Relaxed structures: YS

In YS, every Y atom was replaced by Sc or Lu. Each began in the structure of YS, and the atoms and the lattice relaxed within its symmetry.

LuS (Fm-3m), relaxed in LDA (VASP):
{"group": "Fm-3m", "cell": {"a": 5.27}, "sites": [["Lu", "4b", 0, 0, 0.5], ["S", "4a", 0, 0, 0]]}

ScS (Fm-3m), held on the lattice of YS, relaxed in PBEsol (our DFT code):
{"group": "Fm-3m", "cell": {"a": 5.459}, "sites": [["S", "4a", 0, 0, 0], ["Sc", "4b", 0, 0, 0.5]]}

ScS (Fm-3m), held on the lattice of YS, relaxed in LDA (VASP):
{"group": "Fm-3m", "cell": {"a": 5.421}, "sites": [["S", "4a", 0, 0, 0], ["Sc", "4b", 0, 0, 0.5]]}

ScS (Fm-3m), held on the lattice of YS, relaxed in r2SCAN (our DFT code):
{"group": "Fm-3m", "cell": {"a": 5.526}, "sites": [["S", "4a", 0, 0, 0], ["Sc", "4b", 0, 0, 0.5]]}
